Ru2Pd8Ga (C2/m)

This crystal was derived from Fe2Pd8Ga (C2/m) by replacing Fe by Ru.

We optimised the atoms and lattice with plane-wave PBEsol in VASP, keeping the symmetry. For comparison we relaxed it with the machine-learned potential PET-OMat-S.

Computing times, on virtual CPUs of a shared Intel Xeon server
Method | k-points | One run
PBEsol (VASP) | 8×8×5 | not given
r2SCAN (GPAW) | 8×8×5 | 23 min on 8 CPUs
PET-OMat-S | n/a | under 1 s on 1 CPU
One run is the wall time to compute the 11-atom cell from scratch, at fixed geometry with those k-points, plus any analysis of its bands, orbitals and charges, which differs between methods.

The density of states is a broadened average over interpolated bands, and can be 20% or more from the value at the Fermi level itself.

The crystal is monoclinic (C2/m). Its primitive cell in extended XYZ format, in Å:
11
Lattice="6.9645 -1.9151 0.037 6.9645 1.9151 0.037 -1.5168 0 5.8644" pbc="T T T"
Ru 3.212 0 2.247
Ru 9.2 0 3.692
Ga 0 0 0
Pd 0.6 0 2.672
Pd 11.812 0 3.267
Pd 1.162 0 5.369
Pd 11.25 0 0.569
Pd 3.823 0 4.81
Pd 8.589 0 1.128
Pd 5.909 0 1.603
Pd 6.504 0 4.335

Property | Method and value
Formation energy (eV/atom) | PBEsol gives −0.082, PET-OMat-S gives −0.080
Volume per atom (Å³) | PBEsol gives 14.24, PET-OMat-S gives 14.91
Bulk modulus (GPa) | PET-OMat-S gives 175
Density of states within 0.4 eV of E_F (states/eV per atom) | PBEsol gives 1.11

It has no band gap in PBEsol, and the states at the Fermi level are mainly Pd d and Ru d.

At 0 K, PET-OMat-S finds no imaginary vibration in a supercell of 22 atoms.